Relaxed structures: K3B2Nb3O12

In K3B2Nb3O12, one K atom in 6 was replaced by Cs or Ba. All runs used one cell of 40 atoms, in which the atoms and the lattice relaxed.

K3B2Nb3O12 (P31m), relaxed in r2SCAN (VASP):
{"group": "P31m", "cell": {"a": 8.807, "c": 3.947}, "sites": [["B", "2b", "1/3", "2/3", 0.0178], ["K", "3c", 0, 0.4039, 0.5017], ["Nb", "3c", 0, 0.7538, 0.9832], ["O", "3c", 0, 0.1794, 0.0131], ["O", "3c", 0, 0.7377, 0.516], ["O", "6d", 0.1881, 0.6852, 0.0181]]}

Cs substituting for K in K3B2Nb3O12 (P31m), 1 in 6, relaxed in r2SCAN (VASP):
40
Lattice="0.0002 -0.0003 7.9522 8.8035 -0.0264 0.0002 -4.4246 7.6637 -0.0003" pbc="T T T"
O 3.597 1.443 0.005
O 1.331 5.243 0.005
Nb 2.17 0.007 0.064
Nb -1.08 1.871 0.076
Nb 3.288 5.761 0.064
O -1.168 2.023 1.917
O 3.304 5.611 1.905
O -2.132 7.582 1.905
K 1.813 3.079 1.985
Cs -2.641 4.574 1.969
K 0.806 7.607 1.984
O 3.595 1.441 3.794
O 1.333 5.245 3.794
O 0.797 1.374 3.874
B 4.4 2.539 3.946
B -0.02 5.096 3.946
O 2.79 7.634 3.874
O 5.758 2.362 4.04
O -0.546 3.832 4.04
O 3.849 3.795 3.991
O -0.832 6.202 3.991
Nb 2.175 0.019 4.064
Nb -1.076 1.864 4.072
Nb 3.275 5.763 4.063
O -3.664 6.346 4.053
O 2.351 0.136 5.89
O -1.083 1.875 5.904
O 3.086 5.669 5.89
K 5.27 0.018 5.969
K 1.728 3.083 5.969
K -2.631 4.557 5.955
O 5.765 2.367 7.769
B 4.406 2.542 7.839
O -0.553 3.828 7.769
O 3.855 3.799 7.793
B -0.026 5.093 7.839
O -0.839 6.198 7.793
O -3.667 6.352 7.768
O 0.797 1.379 7.947
O 2.786 7.637 7.947

Cs substituting for K in K3B2Nb3O12 (P31m), 1 in 6, relaxed in PBEsol (VASP):
40
Lattice="0.0004 -0.0008 7.8839 8.8003 -0.0249 0.0005 -4.4217 7.6587 -0.001" pbc="T T T"
Nb 2.172 0.005 0.047
O 3.588 1.443 0.019
O 1.335 5.248 0.018
Nb 3.289 5.755 0.046
Nb -1.082 1.873 0.059
O -1.175 2.036 1.914
Cs -2.643 4.577 1.949
O 3.308 5.598 1.902
O -2.124 7.568 1.902
K 1.807 3.076 1.963
K 0.811 7.607 1.963
O 0.791 1.363 3.842
O 3.586 1.443 3.763
O 1.336 5.25 3.762
O 2.802 7.631 3.841
B 4.399 2.539 3.908
B -0.02 5.094 3.908
Nb 2.175 0.016 4.009
Nb -1.078 1.867 4.014
O 5.759 2.359 3.997
O -0.544 3.826 3.996
O 3.851 3.801 3.957
Nb 3.277 5.758 4.009
O -0.839 6.199 3.957
O -3.664 6.346 4.019
K 5.275 0.015 5.913
O 2.362 0.133 5.851
O -1.093 1.893 5.862
K 1.728 3.073 5.912
K -2.628 4.552 5.898
O 3.082 5.655 5.85
O 5.765 2.361 7.714
O -0.549 3.821 7.714
O 3.856 3.803 7.733
O -0.843 6.195 7.732
O -3.666 6.349 7.701
B 4.404 2.541 7.781
B -0.024 5.091 7.781
O 0.79 1.366 7.882
O 2.8 7.633 7.882

Ba substituting for K in K3B2Nb3O12 (P31m), 1 in 6, relaxed in r2SCAN (VASP) (doubtful: two programs disagree under PBEsol):
40
Lattice="0.0002 -0.0003 7.8098 8.8418 -0.0109 0.0002 -4.4303 7.6736 -0.0004" pbc="T T T"
O -3.63 6.287 0.013
O 5.782 2.434 0.059
O 3.863 3.802 0.092
O -0.587 3.872 0.059
O -0.813 6.218 0.091
K 5.302 0.022 1.916
O 2.28 0.066 1.916
O -1.137 1.969 1.916
K 1.742 3.082 1.916
Ba -2.641 4.575 1.916
O 3.214 5.721 1.915
O 3.863 3.802 3.739
O -0.813 6.218 3.739
O 5.782 2.434 3.775
B 4.418 2.55 3.834
O -0.587 3.872 3.774
B -0.006 5.111 3.834
O -3.63 6.287 3.819
Nb 2.183 0.007 3.877
O 0.795 1.375 3.94
O 3.626 1.445 3.947
Nb -1.071 1.855 3.883
O 1.347 5.245 3.947
Nb 3.314 5.775 3.876
O 2.823 7.662 3.94
O -1.218 2.11 5.822
K 1.823 3.11 5.821
K -2.653 4.596 5.821
O 3.352 5.577 5.821
O -2.095 7.548 5.821
K 0.807 7.638 5.821
O 0.795 1.375 7.702
O 3.626 1.445 7.694
O 1.347 5.245 7.694
O 2.823 7.662 7.702
Nb 2.183 0.006 7.767
Nb -1.071 1.855 7.757
B 4.418 2.55 7.808
B -0.006 5.111 7.808
Nb 3.314 5.775 7.766

Ba substituting for K in K3B2Nb3O12 (P31m), 1 in 6, relaxed in PBEsol (VASP) (doubtful: two programs disagree under PBEsol):
40
Lattice="0 0 7.7923 8.8239 -0.0084 0 -4.4193 7.6544 0.0001" pbc="T T T"
B 4.41 2.546 0.01
B -0.005 5.1 0.01
O -3.621 6.272 0.024
O 5.776 2.429 0.078
O 3.855 3.8 0.115
O -0.587 3.858 0.078
O -0.814 6.207 0.115
K 5.309 0.025 1.912
O 2.271 0.084 1.912
O -1.126 1.951 1.912
K 1.729 3.061 1.912
Ba -2.638 4.569 1.912
O 3.196 5.722 1.912
O 5.776 2.429 3.746
O 3.855 3.8 3.709
O -0.587 3.858 3.746
O -0.814 6.207 3.709
B 4.41 2.546 3.814
B -0.005 5.1 3.814
O -3.621 6.272 3.799
Nb 2.182 0.006 3.866
O 0.79 1.366 3.944
O 3.616 1.441 3.946
Nb -1.072 1.856 3.876
O 1.349 5.235 3.946
Nb 3.308 5.76 3.866
O 2.826 7.645 3.945
O -1.227 2.125 5.808
K 1.821 3.098 5.808
K -2.657 4.601 5.808
O 3.36 5.55 5.808
O -2.082 7.511 5.808
K 0.811 7.618 5.808
Nb 2.182 0.006 7.75
O 0.79 1.366 7.672
O 3.616 1.441 7.67
Nb -1.072 1.856 7.742
O 1.349 5.235 7.67
Nb 3.308 5.76 7.75
O 2.826 7.645 7.672
